Relaxed structures: WIr3

In WIr3, every W atom was replaced by Fe or Re. Each began in the structure of WIr3, and the atoms and the lattice relaxed within its symmetry.

WIr3 (P63/mmc), relaxed in PBEsol (our DFT code):
{"group": "P6_3/mmc", "cell": {"a": 5.49, "c": 4.382}, "sites": [["Ir", "6h", 0.1663, 0.3327, 0.75], ["W", "2c", "1/3", "2/3", 0.25]]}

WIr3 (P63/mmc), relaxed in HISS (our DFT code):
{"group": "P6_3/mmc", "cell": {"a": 5.459, "c": 4.363}, "sites": [["Ir", "6h", 0.166, 0.332, 0.75], ["W", "2c", "1/3", "2/3", 0.25]]}

FeIr3 (P63/mmc), spin-polarized, not the ground state, relaxed in PBEsol (our DFT code):
{"group": "P6_3/mmc", "cell": {"a": 5.384, "c": 4.264}, "sites": [["Fe", "2c", "1/3", "2/3", 0.25], ["Ir", "6h", 0.1697, 0.3394, 0.75]]}

FeIr3 (P63/mmc), spin-polarized, not the ground state, relaxed in HISS (our DFT code) (doubtful):
{"group": "P6_3/mmc", "cell": {"a": 5.396, "c": 4.348}, "sites": [["Fe", "2c", "1/3", "2/3", 0.25], ["Ir", "6h", 0.1673, 0.3345, 0.75]]}

ReIr3 (P63/mmc), relaxed in PBEsol (our DFT code):
{"group": "P6_3/mmc", "cell": {"a": 5.471, "c": 4.353}, "sites": [["Ir", "6h", 0.1671, 0.3343, 0.75], ["Re", "2c", "1/3", "2/3", 0.25]]}

ReIr3 (P63/mmc), relaxed in HSE06 (our DFT code):
{"group": "P6_3/mmc", "cell": {"a": 5.462, "c": 4.345}, "sites": [["Ir", "6h", 0.167, 0.334, 0.75], ["Re", "2c", "1/3", "2/3", 0.25]]}

ReIr3 (P63/mmc), relaxed in HISS (our DFT code):
{"group": "P6_3/mmc", "cell": {"a": 5.439, "c": 4.326}, "sites": [["Ir", "6h", 0.1669, 0.3338, 0.75], ["Re", "2c", "1/3", "2/3", 0.25]]}

FeIr3 (P63/mmc), held on the lattice of WIr3, spin-polarized, relaxed in PBEsol (our DFT code):
{"group": "P6_3/mmc", "cell": {"a": 5.49, "c": 4.382}, "sites": [["Fe", "2c", "1/3", "2/3", 0.25], ["Ir", "6h", 0.1692, 0.3383, 0.75]]}

FeIr3 (P63/mmc), held on the lattice of WIr3, spin-polarized, relaxed in r2SCAN (VASP):
{"group": "P6_3/mmc", "cell": {"a": 5.52, "c": 4.405}, "sites": [["Fe", "2c", "1/3", "2/3", 0.25], ["Ir", "6h", 0.1686, 0.3372, 0.75]]}

FeIr3 (P63/mmc), held on the lattice of WIr3, spin-polarized, relaxed in HSE06 (our DFT code) (doubtful):
{"group": "P6_3/mmc", "cell": {"a": 5.482, "c": 4.378}, "sites": [["Fe", "2c", "1/3", "2/3", 0.25], ["Ir", "6h", 0.1676, 0.3353, 0.75]]}

FeIr3 (P63/mmc), held on the lattice of WIr3, spin-polarized, relaxed in HISS (our DFT code) (doubtful):
{"group": "P6_3/mmc", "cell": {"a": 5.459, "c": 4.363}, "sites": [["Fe", "2c", "1/3", "2/3", 0.25], ["Ir", "6h", 0.1672, 0.3343, 0.75]]}
